Relaxed structures: Y2In

Films of Y2In with (10-10) faces were cut to different thicknesses. Each has the bulk's composition, and bare surfaces. The in-plane lattice was held at the bulk's, and all atoms relaxed.

The (10-10) surface of Y2In (P63/mmc), 4.6 Å film, relaxed in PBEsol (Quantum ESPRESSO):
6
Lattice="5.3265 0 0 0 6.6475 0 0 0 16.0754" pbc="T T F"
Y 0 4.986 6.339
In 0 1.662 6.759
Y 2.663 0 8.038
Y 2.663 3.324 8.038
In 0 4.986 9.316
Y 0 1.662 9.737

The (10-10) surface of Y2In (P63/mmc), 9.2 Å film, relaxed in PBEsol (Quantum ESPRESSO):
12
Lattice="5.3265 0 0 0 6.6475 0 0 0 20.6885" pbc="T T F"
Y 0 4.986 6.524
In 0 1.662 6.66
Y 2.663 0.039 7.92
Y 2.663 3.284 7.92
Y 0 1.662 9.647
In 0 4.986 9.566
Y 2.663 4.986 11.042
In 2.663 1.662 11.122
Y 0 3.363 12.768
Y 0 6.608 12.768
In 2.663 4.986 14.029
Y 2.663 1.662 14.165

The (10-10) surface of Y2In (P63/mmc), 13.8 Å film, relaxed in PBEsol (Quantum ESPRESSO):
18
Lattice="5.3265 0 0 0 6.6475 0 0 0 25.3016" pbc="T T F"
Y 0 4.986 6.535
In 0 1.662 6.631
Y 2.663 0.031 7.939
Y 2.663 3.293 7.939
Y 0 1.662 9.6
In 0 4.986 9.598
Y 2.663 4.986 11.061
In 2.663 1.662 11.157
Y 0 0 12.651
Y 0 3.324 12.651
In 2.663 4.986 14.144
Y 2.663 1.662 14.241
In 0 1.662 15.704
Y 0 4.986 15.702
Y 2.663 3.355 17.363
Y 2.663 6.616 17.363
In 0 4.986 18.67
Y 0 1.662 18.767

The (10-10) surface of Y2In (P63/mmc), 18.5 Å film, relaxed in PBEsol (Quantum ESPRESSO):
24
Lattice="5.3265 0 0 0 6.6475 0 0 0 29.9148" pbc="T T F"
Y 0 4.986 6.525
In 0 1.662 6.636
Y 2.663 0.031 7.943
Y 2.663 3.293 7.943
Y 0 1.662 9.605
In 0 4.986 9.588
In 2.663 1.662 11.137
Y 2.663 4.986 11.071
Y 0 3.336 12.657
Y 0 6.635 12.657
Y 2.663 1.662 14.198
In 2.663 4.986 14.175
In 0 1.662 15.739
Y 0 4.986 15.716
Y 2.663 0.012 17.258
Y 2.663 3.312 17.258
Y 0 1.662 18.844
In 0 4.986 18.777
In 2.663 1.662 20.326
Y 2.663 4.986 20.31
Y 0 3.355 21.972
Y 0 6.617 21.972
In 2.663 4.986 23.279
Y 2.663 1.662 23.39
